Relaxed structures: CaIn2SiO6

Biaxial strain was applied to CaIn2SiO6 in the (001) plane. Positive strain is tensile. The atoms and the rest of the lattice relaxed, so that the only stress is the imposed one.

CaIn2SiO6 (Cc), -1.2% biaxial strain in the (001) plane, relaxed in r2SCAN (VASP):
{"group": "Cc", "cell": {"a": 10.651, "b": 9.019, "c": 5.614, "beta": 107.3}, "sites": [["Ca", "4a", 0.4982, 0.3152, 0.497], ["In", "4a", 0.0006, 0.4076, 0.4835], ["In", "4a", 0.2045, 0.1062, 0.5663], ["O", "4a", 0.0962, 0.0319, 0.7796], ["O", "4a", 0.1157, 0.3914, 0.8763], ["O", "4a", 0.1352, 0.289, 0.3675], ["O", "4a", 0.3211, 0.4989, 0.7485], ["O", "4a", 0.3551, 0.2556, 0.0277], ["O", "4a", 0.3986, 0.0845, 0.5882], ["Si", "4a", 0.2753, 0.41, 0.9739]]}

CaIn2SiO6 (Cc), -1.2% biaxial strain in the (001) plane, relaxed in PBEsol (GPAW):
{"group": "Cc", "cell": {"a": 10.634, "b": 8.97, "c": 5.623, "beta": 107.24}, "sites": [["Ca", "4a", 0.4993, 0.3156, 0.4958], ["In", "4a", 0.2042, 0.1058, 0.5605], ["In", "4a", 0.4998, 0.0926, 0.9836], ["O", "4a", 0.0956, 0.0318, 0.7739], ["O", "4a", 0.1137, 0.3903, 0.8763], ["O", "4a", 0.1349, 0.2904, 0.365], ["O", "4a", 0.3235, 0.4967, 0.7504], ["O", "4a", 0.3552, 0.2523, 0.0373], ["O", "4a", 0.3992, 0.0866, 0.5895], ["Si", "4a", 0.275, 0.409, 0.9762]]}

CaIn2SiO6 (Cc), -2.4% biaxial strain in the (001) plane, relaxed in r2SCAN (VASP):
{"group": "Cc", "cell": {"a": 10.522, "b": 8.91, "c": 5.643, "beta": 106.54}, "sites": [["Ca", "4a", 0.4959, 0.3157, 0.4979], ["In", "4a", 0.0013, 0.4076, 0.4858], ["In", "4a", 0.203, 0.1058, 0.56], ["O", "4a", 0.0943, 0.0316, 0.7755], ["O", "4a", 0.1152, 0.3894, 0.8763], ["O", "4a", 0.1378, 0.2914, 0.3637], ["O", "4a", 0.3214, 0.4936, 0.7432], ["O", "4a", 0.3564, 0.2546, 0.0369], ["O", "4a", 0.3996, 0.0856, 0.5946], ["Si", "4a", 0.2755, 0.4097, 0.9748]]}

CaIn2SiO6 (Cc), -2.4% biaxial strain in the (001) plane, relaxed in PBEsol (GPAW):
{"group": "Cc", "cell": {"a": 10.505, "b": 8.861, "c": 5.648, "beta": 106.36}, "sites": [["Ca", "4a", 0.4966, 0.3164, 0.4966], ["In", "4a", 0.0005, 0.4073, 0.4862], ["In", "4a", 0.2029, 0.1054, 0.553], ["O", "4a", 0.0939, 0.0318, 0.7695], ["O", "4a", 0.1131, 0.3883, 0.8763], ["O", "4a", 0.1376, 0.293, 0.3607], ["O", "4a", 0.3239, 0.4902, 0.7444], ["O", "4a", 0.3564, 0.2514, 0.0481], ["O", "4a", 0.4003, 0.0877, 0.5965], ["Si", "4a", 0.2751, 0.4087, 0.9774]]}

CaIn2SiO6 (Cc), -3.6% biaxial strain in the (001) plane, relaxed in r2SCAN (VASP):
{"group": "Cc", "cell": {"a": 10.393, "b": 8.8, "c": 5.669, "beta": 105.64}, "sites": [["Ca", "4a", 0.0065, 0.1835, 0.001], ["In", "4a", 0.2982, 0.3946, 0.947], ["In", "4a", 0.4979, 0.0924, 0.0116], ["O", "4a", 0.0993, 0.4135, 0.8979], ["O", "4a", 0.1425, 0.2461, 0.4541], ["O", "4a", 0.1784, 0.0121, 0.7625], ["O", "4a", 0.3595, 0.2061, 0.1406], ["O", "4a", 0.3854, 0.1127, 0.6237], ["O", "4a", 0.4072, 0.4683, 0.7282], ["Si", "4a", 0.2245, 0.0906, 0.5246]]}

CaIn2SiO6 (Cc), -3.6% biaxial strain in the (001) plane, relaxed in PBEsol (GPAW):
{"group": "Cc", "cell": {"a": 10.377, "b": 8.752, "c": 5.671, "beta": 105.34}, "sites": [["Ca", "4a", 0.0058, 0.1825, 0.0019], ["In", "4a", 0.2981, 0.3948, 0.9545], ["In", "4a", 0.4988, 0.0928, 0.0109], ["O", "4a", 0.0987, 0.4113, 0.8957], ["O", "4a", 0.1427, 0.2491, 0.4427], ["O", "4a", 0.1758, 0.0162, 0.762], ["O", "4a", 0.3596, 0.2041, 0.1437], ["O", "4a", 0.3875, 0.1138, 0.6239], ["O", "4a", 0.4073, 0.468, 0.734], ["Si", "4a", 0.2251, 0.0915, 0.522]]}

CaIn2SiO6 (Cc), -3.6% biaxial strain in the (001) plane, other dimensions held, relaxed in r2SCAN (VASP):
{"group": "Cc", "cell": {"a": 10.393, "b": 8.8, "c": 5.566, "beta": 107.34}, "sites": [["Ca", "4a", 0.4931, 0.3162, 0.4995], ["In", "4a", 0.0028, 0.4085, 0.4821], ["In", "4a", 0.2028, 0.1067, 0.5698], ["O", "4a", 0.0902, 0.0303, 0.7769], ["O", "4a", 0.1141, 0.3872, 0.8751], ["O", "4a", 0.144, 0.2943, 0.3644], ["O", "4a", 0.3236, 0.4929, 0.7446], ["O", "4a", 0.3552, 0.2502, 0.0345], ["O", "4a", 0.3985, 0.0868, 0.5869], ["Si", "4a", 0.2762, 0.4088, 0.975]]}

CaIn2SiO6 (Cc), -3.6% biaxial strain in the (001) plane, other dimensions held, relaxed in PBEsol (GPAW):
{"group": "Cc", "cell": {"a": 10.376, "b": 8.752, "c": 5.575, "beta": 107.4}, "sites": [["Ca", "4a", 0.494, 0.3167, 0.4979], ["In", "4a", 0.0019, 0.4081, 0.4823], ["In", "4a", 0.2025, 0.1062, 0.5632], ["O", "4a", 0.0897, 0.0306, 0.7706], ["O", "4a", 0.1119, 0.3862, 0.875], ["O", "4a", 0.1441, 0.2964, 0.3622], ["O", "4a", 0.3266, 0.4897, 0.7466], ["O", "4a", 0.3548, 0.2467, 0.045], ["O", "4a", 0.3993, 0.0891, 0.5882], ["Si", "4a", 0.2758, 0.408, 0.9778]]}
